Monoclinic K2Nb4Cr2O13 from first principles

The starting structure is that of K2Fe2Nb4O13 (C2/m), with Fe replaced by Cr.

Method
VASP relaxed the atoms and the lattice in PBE+U, with PBE PAW potentials (O, K_sv, Cr_pv, Nb_pv), a 520 eV cutoff, Gaussian smearing of 0.05 eV, U = 3.7 eV on Cr d and 6×6×3 k-points along the computed cell's own vectors. r2SCAN was run once at that geometry, with no U, from the same starting spins. Its potential for Cr has the 3p shell in the core. The spins are collinear and spin–orbit coupling is left out, so no moment has an orbital part. An atom's moment is the part within a sphere round it, so the atoms' moments needn't add up to the cell's. In a test, such moments on V to Ni lay typically 0.2 to 0.4 μB from measured ordered moments. In a test, a search of spin orders like the one below ended with antiparallel spins for three in four known antiferromagnets, and with parallel ones for seven in eight ferromagnets.

Computing times, on virtual CPUs of a shared Intel Xeon server
Method | k-points | Work | Runs | Total CPU time
PBE+U (VASP) | 6×6×3 | 1 cell of 21 atoms, relaxed | 5 | 4.5 h
r2SCAN (VASP) | 6×6×3 | 1 cell of 21 atoms, fixed geometry | 1 | 98 min
A total includes any relaxation, mostly from another method's geometry, and further runs for band edges, spin states, other properties or references, whose cells and meshes can differ.

The PBE+U formation energy is against the pure elements, each relaxed by the same method but with no U on Cr. It includes the fitted corrections of Wang et al. (2021) that the Materials Project uses: −0.687 eV for each O and −1.999 eV for each Cr. In a test on known compounds, such values lay typically 0.05 eV per atom from measured enthalpies, and over 0.18 in one case of ten. It doesn't show whether the crystal is stable against other compounds.

Structure
The crystal is monoclinic (C2/m). Its 21-atom cell in JSON:
{"lattice_angstrom": [[0.0, -3.9704, 0.0], [-8.2523, 1.9852, 0.1504], [1.9031, 0.0, -9.6347]], "species": ["O", "O", "O", "O", "O", "O", "O", "O", "O", "O", "O", "O", "O", "K", "K", "Cr", "Cr", "Nb", "Nb", "Nb", "Nb"], "fractional": [[0.6311, 0.2622, 0.6145], [0.3689, 0.7378, 0.3855], [0.0, 0.0, 0.5], [0.6985, 0.397, 0.9441], [0.3015, 0.603, 0.0559], [0.1571, 0.3142, 0.4194], [0.8429, 0.6858, 0.5806], [0.0699, 0.1398, 0.8002], [0.7729, 0.5457, 0.2587], [0.2271, 0.4543, 0.7413], [0.9301, 0.8602, 0.1998], [0.1314, 0.2627, 0.1057], [0.8686, 0.7373, 0.8943], [0.5532, 0.1064, 0.2432], [0.4468, 0.8936, 0.7568], [0.7578, 0.5156, 0.7289], [0.2422, 0.4844, 0.2711], [0.8354, 0.6709, 0.0625], [0.8805, 0.761, 0.4198], [0.1646, 0.3291, 0.9375], [0.1195, 0.239, 0.5802]]}

Spin moments in μB, in the same order of atoms:
PBE+U: −0.02 0.02 0.00 0.02 −0.02 0.01 −0.01 0.00 0.02 −0.02 0.00 0.01 −0.01 0.00 0.00 3.70 −3.70 0.01 0.02 −0.01 −0.02
r2SCAN: −0.02 0.02 0.00 0.02 −0.02 0.01 −0.01 0.00 0.02 −0.02 0.00 0.01 −0.01 0.00 0.00 3.62 −3.62 0.02 0.03 −0.02 −0.03

Results
Net spin moment of the 21-atom cell: PBE+U gives 0.00 μB, r2SCAN gives 0.00 μB
Formation energy: PBE+U gives −2.746 eV/atom
Volume: PBE+U gives 14.98 Å³ per atom

In PBE+U the state given has antiparallel spins that cancel, and a gap at the computed k-points. Its spins started with sizes of 4 μB on Cr. The crystal was first relaxed from a start with parallel spins, and one other pattern of signs was then tried at that geometry. That lay 1 meV per atom of Cr below the first state, so it was relaxed in its turn and is the one given. The first had parallel spins, with a net moment of 8.00 μB for this cell. So small a difference leaves the true order open. The relaxation kept the symmetry of the atoms and their starting spins. Any distortions of under 0.02 Å were then averaged out.